Relaxed structures: Co2Cu

In Co2Cu, every Cu atom was replaced by Mn or Ag. Each began in the structure of Co2Cu, and the atoms and the lattice relaxed within its symmetry.

Co2Mn (I4/mcm), spin-polarized, unstable to distortion according to a learned potential, relaxed in PBEsol (GPAW):
{"group": "I4/mcm", "cell": {"a": 5.544, "c": 4.247}, "sites": [["Co", "8h", 0.1437, 0.3563, 0], ["Mn", "4a", 0, 0, 0.25]]}
